Relaxed structures: TaNbC2

Films of TaNbC2 with (11-20) faces were cut to different thicknesses. Each has the bulk's composition, and bare surfaces. Indices refer to the conventional cell of the ordered crystal (R-3m). On the cubic axes of the simpler crystal in which Nb and Ta aren't told apart, (11-20) is of the type {110}. The in-plane lattice was held at the bulk's, and all atoms relaxed.

TaNbC2 (R-3m), relaxed in r2SCAN (VASP):
{"group": "R-3m", "cell": {"a": 3.164, "c": 31.005}, "sites": [["C", "3a", 0, 0, 0], ["C", "3b", 0, 0, 0.5], ["C", "6c", 0, 0, 0.2507], ["Nb", "6c", 0, 0, 0.1249], ["Ta", "6c", 0, 0, 0.3752]]}

The (11-20) surface of TaNbC2 (R-3m), 4.7 Å film, relaxed in r2SCAN (VASP):
24
Lattice="10.494 0.0004 0 -0.9542 5.3967 0 0 0 16.1441" pbc="T T F"
C 5.247 0 6.504
C 2.358 1.325 6.486
C -0.477 2.698 6.474
C 7.182 4.073 6.486
Ta 9.087 0.668 6.661
Nb 6.218 2.016 6.681
Nb 3.321 3.381 6.681
Ta 0.453 4.729 6.661
C 0 0 8.072
Nb 3.815 0.676 8.072
C 7.68 1.334 8.072
Ta 0.957 2.027 8.072
C 4.77 2.699 8.072
Ta 8.583 3.37 8.072
C 1.86 4.063 8.072
Nb 5.725 4.721 8.072
Ta 9.087 0.668 9.483
Nb 6.218 2.016 9.463
Nb 3.321 3.381 9.463
Ta 0.453 4.729 9.483
C 5.247 0 9.64
C 2.358 1.325 9.658
C -0.477 2.698 9.67
C 7.182 4.073 9.658

The (11-20) surface of TaNbC2 (R-3m), 4.7 Å film, relaxed in PBEsol (Quantum ESPRESSO):
24
Lattice="10.4193 0 0 -0.9476 5.3594 0 0 0 16.1441" pbc="T T F"
C 5.21 0 6.51
C 2.346 1.319 6.495
C -0.474 2.68 6.483
C 7.125 4.04 6.495
Ta 9.011 0.67 6.662
Nb 6.168 2.008 6.671
Nb 3.303 3.351 6.671
Ta 0.46 4.689 6.662
C 0 0 8.072
Nb 3.791 0.669 8.072
C 7.602 1.334 8.072
Ta 0.951 2.009 8.072
C 4.736 2.68 8.072
Ta 8.521 3.35 8.072
C 1.869 4.025 8.072
Nb 5.68 4.69 8.072
Ta 9.011 0.67 9.482
Nb 6.168 2.008 9.473
Nb 3.303 3.351 9.473
Ta 0.46 4.689 9.482
C 5.21 0 9.634
C 2.346 1.319 9.65
C 7.125 4.04 9.65
C -0.474 2.68 9.661

The (11-20) surface of TaNbC2 (R-3m), 6.3 Å film, relaxed in r2SCAN (VASP):
32
Lattice="10.494 0.0004 0 -0.9542 5.3967 0 0 0 17.7161" pbc="T T F"
C 5.247 0 6.513
C 2.364 1.317 6.506
C -0.477 2.698 6.502
C 7.176 4.081 6.506
Ta 9.071 0.668 6.675
Nb 6.205 2.009 6.67
Nb 3.335 3.388 6.67
Ta 0.469 4.73 6.675
C 0 0 8.035
Nb 3.814 0.679 7.971
C 7.654 1.346 8.017
Ta 0.958 2.027 7.966
C 4.77 2.699 7.995
Ta 8.582 3.37 7.966
C 1.885 4.051 8.017
Nb 5.725 4.718 7.971
C 5.247 0 9.721
Ta 9.059 0.672 9.75
C 2.363 1.353 9.699
Nb 6.202 2.019 9.745
C -0.477 2.698 9.681
Nb 3.337 3.378 9.745
C 7.177 4.044 9.699
Ta 0.481 4.725 9.75
Nb 3.812 0.69 11.046
Ta 0.946 2.031 11.041
Ta 8.594 3.366 11.041
Nb 5.728 4.707 11.046
C 0 0 11.215
C 7.653 1.382 11.211
C 4.77 2.699 11.203
C 1.886 4.015 11.211

The (11-20) surface of TaNbC2 (R-3m), 6.3 Å film, relaxed in PBEsol (Quantum ESPRESSO):
32
Lattice="10.4193 0 0 -0.9476 5.3594 0 0 0 17.7161" pbc="T T F"
C 5.21 0 6.516
C 2.353 1.316 6.505
C -0.474 2.68 6.499
C 7.119 4.043 6.505
Ta 9.006 0.667 6.683
Nb 6.162 2.004 6.68
Nb 3.31 3.355 6.68
Ta 0.465 4.692 6.683
Nb 3.79 0.67 8.005
C 7.595 1.338 8.039
Ta 0.951 2.01 7.996
C 4.736 2.68 8.023
Ta 8.52 3.349 7.996
C 1.877 4.022 8.039
Nb 5.681 4.689 8.005
C 0 0 8.055
C 5.21 0 9.693
Ta 8.994 0.67 9.72
C 2.351 1.342 9.677
Nb 6.155 2.009 9.711
C -0.474 2.68 9.662
Nb 3.316 3.35 9.711
C 7.121 4.017 9.677
Ta 0.477 4.69 9.72
Nb 3.783 0.676 11.036
Ta 0.939 2.013 11.033
Ta 8.532 3.347 11.033
Nb 5.688 4.684 11.036
C 0 0 11.217
C 7.593 1.363 11.211
C 4.736 2.68 11.2
C 1.879 3.996 11.211

The (11-20) surface of TaNbC2 (R-3m), 7.9 Å film, relaxed in r2SCAN (VASP):
40
Lattice="10.494 0.0004 0 -0.9542 5.3967 0 0 0 19.2881" pbc="T T F"
C 5.247 0 6.453
C 2.347 1.284 6.489
C -0.477 2.698 6.507
C 7.192 4.113 6.489
Ta 9.067 0.651 6.679
Nb 6.185 1.966 6.677
Nb 3.355 3.431 6.677
Ta 0.473 4.747 6.679
Nb 3.813 0.695 7.963
C 7.648 1.343 8.04
Ta 0.963 2.041 7.955
C 4.77 2.699 8.025
Ta 8.577 3.356 7.955
C 1.892 4.054 8.04
Nb 5.727 4.702 7.963
C 0 0 8.058
C 5.247 0 9.644
Ta 9.05 0.673 9.644
C 2.359 1.358 9.644
Nb 6.192 2.034 9.644
C -0.477 2.698 9.644
Nb 3.348 3.363 9.644
C 7.181 4.039 9.644
Ta 0.489 4.724 9.644
C 0 0 11.231
C 7.648 1.343 11.248
C 1.892 4.054 11.248
Nb 3.813 0.695 11.325
Ta 0.963 2.041 11.333
C 4.77 2.699 11.263
Ta 8.577 3.356 11.333
Nb 5.727 4.702 11.325
Ta 9.067 0.651 12.609
Nb 6.185 1.966 12.611
Nb 3.355 3.431 12.611
Ta 0.473 4.747 12.609
C 5.247 0 12.835
C 2.347 1.284 12.799
C -0.477 2.698 12.781
C 7.192 4.113 12.799

The (11-20) surface of TaNbC2 (R-3m), 7.9 Å film, relaxed in PBEsol (Quantum ESPRESSO):
40
Lattice="10.4193 0 0 -0.9476 5.3594 0 0 0 19.2881" pbc="T T F"
C 5.21 0 6.492
C 2.342 1.304 6.496
C -0.474 2.68 6.5
C 7.13 4.056 6.496
Ta 9.005 0.66 6.699
Nb 6.159 1.992 6.696
Nb 3.313 3.367 6.696
Ta 0.466 4.699 6.699
Nb 3.792 0.678 7.984
Ta 0.953 2.017 7.988
C 4.736 2.68 8.043
Ta 8.518 3.343 7.988
Nb 5.68 4.681 7.984
C 0 0 8.071
C 7.59 1.338 8.057
C 1.882 4.022 8.057
C 5.21 0 9.644
Ta 8.993 0.671 9.644
C 2.349 1.341 9.644
Nb 6.152 2.011 9.644
C -0.474 2.68 9.644
Nb 3.319 3.348 9.644
C 7.122 4.018 9.644
Ta 0.478 4.689 9.644
C 0 0 11.217
C 7.59 1.338 11.232
C 4.736 2.68 11.245
C 1.882 4.022 11.232
Nb 3.792 0.678 11.305
Ta 0.953 2.017 11.3
Ta 8.518 3.343 11.3
Nb 5.68 4.681 11.305
Ta 9.005 0.66 12.59
Nb 6.159 1.992 12.592
Nb 3.313 3.367 12.592
Ta 0.466 4.699 12.59
C 5.21 0 12.796
C 2.342 1.304 12.793
C -0.474 2.68 12.788
C 7.13 4.056 12.793
